Relaxed structures: GeSb2Se2Te2

Sheets with different numbers of (0001) layers were taken from layered GeSb2Se2Te2, stacked as in the bulk. Each sheet stands free in vacuum, and its atoms and in-plane lattice relaxed.

GeSb2Se2Te2 (R3m), relaxed in rVV10:
{"group": "R3m", "cell": {"a": 4.221, "c": 40.676}, "sites": [["Ge", "3a", 0, 0, 0.5658], ["Sb", "3a", 0, 0, 0.0011], ["Sb", "3a", 0, 0, 0.4262], ["Se", "3a", 0, 0, 0.712], ["Se", "3a", 0, 0, 0.869], ["Te", "3a", 0, 0, 0.1362], ["Te", "3a", 0, 0, 0.2897]]}

A sheet of GeSb2Se2Te2 (R3m), 1 layer, relaxed in rVV10:
7
Lattice="4.1812 0 0 -2.0906 3.621 0 0 0 23.8705" pbc="T T F"
Te 0 0 6.442
Sb 2.091 1.207 8.239
Se 0 2.414 10.115
Sb 0 0 12.006
Te 2.091 1.207 13.813
Ge 0 2.414 16.234
Se 0 0 17.44

A sheet of GeSb2Se2Te2 (R3m), 2 layers, relaxed in rVV10:
14
Lattice="4.1985 0 0 -2.0993 3.636 0 0 0 37.4297" pbc="T T F"
Te 0 0 6.387
Sb 2.099 1.212 8.169
Se 0 2.424 10.049
Sb 0 0 11.913
Te 2.099 1.212 13.719
Ge 0 2.424 16.088
Se 0 0 17.311
Te 2.099 1.212 20.116
Sb 0 2.424 21.906
Se 0 0 23.788
Sb 2.099 1.212 25.655
Te 0 2.424 27.457
Ge 0 0 29.871
Se 2.099 1.212 31.066
